Computed properties of La2CoNi7Zn2 (P-6m2)

La2CoNi7Zn2 was built from LaNi4Zn (P-6m2) by replacing 12.5% of the Ni by Co in an ordered pattern.

How was it computed?
Structure relaxed by PBEsol in the program Quantum ESPRESSO. Also run on that structure: SCAN (VASP). Relaxed separately: the machine-learned potential PET-OMat-S.

Computing times, on virtual CPUs of a shared server
Method | k-points | One run
PBEsol (Quantum ESPRESSO) | 8×8×4 | 4.7 min on 16 CPUs
SCAN (VASP) | 8×8×4 | not given
PET-OMat-S | n/a | under 1 s on 1 CPU
One run is the wall time to compute the 12-atom cell from scratch, at fixed geometry with those k-points, plus any analysis of its bands, orbitals and charges, which differs between methods.

The spins were started parallel, and another order may lie lower.

Where are the atoms?
data_La2CoNi7Zn2
_symmetry_space_group_name_H-M 'P-6m2'
_symmetry_Int_Tables_number 187
_cell_length_a 5.039
_cell_length_b 5.039
_cell_length_c 7.773
_cell_angle_alpha 90
_cell_angle_beta 90
_cell_angle_gamma 120
loop_
_atom_site_label
_atom_site_fract_x
_atom_site_fract_y
_atom_site_fract_z
Co1 0.3333 0.6667 0
Ni1 0.3333 0.6667 0.5
Ni2 0.1697 0.3395 0.2487
Zn1 0 0 0
Zn2 0 0 0.5
La1 0.6667 0.3333 0
La2 0.6667 0.3333 0.5

What does the calculation predict?
Property | Method and value
Formation energy (eV/atom) | PBEsol gives −0.263, PET-OMat-S gives −0.294
Spin moment per atom (μB) | PBEsol gives 0.15, SCAN gives 0.18
Volume per atom (Å³) | PBEsol gives 14.25, PET-OMat-S gives 14.84
Bulk modulus (GPa) | PET-OMat-S gives 122

It has no band gap in PBEsol, and the states at the Fermi level are mainly Ni d and Co d.

What is known of its stability?
At 0 K, PET-OMat-S finds no imaginary vibration in a supercell of 48 atoms. Its PBEsol energy of mixing from LaNi4Zn and LaCo4Zn in the P-6m2 structure is +13 meV/atom.